Relaxed structures: Mg3Li2Au

Films of Mg3Li2Au with (10-10) faces were cut to different thicknesses. Each has the bulk's composition, and bare surfaces. Indices refer to the conventional cell of the ordered crystal (P-3m1). On the cubic axes of the simpler crystal in which Li and Au aren't told apart, (10-10) is of the type {211}. The in-plane lattice was held at the bulk's, and all atoms relaxed.

The (10-10) surface of Mg3Li2Au (P-3m1), 4.0 Å film, relaxed in PBEsol (GPAW):
6
Lattice="4.6454 0 0 0 5.7343 0 0 0 15.6774" pbc="T T F"
Li 2.323 3.526 6.052
Mg 2.323 0.73 6.876
Au 0 1.911 7.839
Mg 0 4.779 7.839
Mg 2.323 3.092 8.801
Li 2.323 0.297 9.625

The (10-10) surface of Mg3Li2Au (P-3m1), 8.0 Å film, relaxed in PBEsol (GPAW):
12
Lattice="4.6454 0 0 0 5.7343 0 0 0 19.6936" pbc="T T F"
Li 2.323 3.574 6.342
Mg 2.323 0.829 6.722
Mg 0 4.766 7.721
Au 0 1.933 7.866
Mg 2.323 2.835 9.157
Li 2.323 0.011 9.285
Li 0 3.812 10.409
Mg 0 0.988 10.536
Au 2.323 1.89 11.828
Mg 2.323 4.791 11.973
Mg 0 2.994 12.971
Li 0 0.249 13.352

The (10-10) surface of Mg3Li2Au (P-3m1), 12.0 Å film, relaxed in PBEsol (GPAW):
18
Lattice="4.6454 0 0 0 5.7343 0 0 0 23.7098" pbc="T T F"
Li 2.323 3.593 6.302
Mg 2.323 0.846 6.694
Mg 0 4.755 7.754
Au 0 1.924 7.861
Mg 2.323 2.861 9.143
Li 2.323 0.065 9.257
Mg 0 0.983 10.514
Li 0 3.735 10.522
Au 2.323 1.911 11.855
Mg 2.323 4.779 11.855
Li 0 0.088 13.187
Mg 0 2.84 13.195
Li 2.323 3.757 14.452
Mg 2.323 0.962 14.566
Au 0 1.899 15.849
Mg 0 4.802 15.956
Mg 2.323 2.977 17.016
Li 2.323 0.23 17.407

The (10-10) surface of Mg3Li2Au (P-3m1), 16.1 Å film, relaxed in PBEsol (GPAW):
24
Lattice="4.6454 0 0 0 5.7343 0 0 0 27.7259" pbc="T T F"
Li 2.323 3.569 6.313
Mg 2.323 0.827 6.719
Au 0 1.913 7.845
Mg 0 4.736 7.765
Mg 2.323 2.834 9.146
Li 2.323 0.025 9.282
Mg 0 0.98 10.494
Li 0 3.734 10.512
Au 2.323 1.902 11.847
Mg 2.323 4.752 11.902
Li 0 0.126 13.161
Mg 0 2.852 13.191
Mg 2.323 0.971 14.535
Li 2.323 3.697 14.565
Mg 0 4.805 15.824
Au 0 1.921 15.878
Li 2.323 0.089 17.214
Mg 2.323 2.843 17.232
Li 0 3.798 18.443
Mg 0 0.989 18.58
Au 2.323 1.91 19.881
Mg 2.323 4.821 19.961
Mg 0 2.996 21.007
Li 0 0.254 21.413
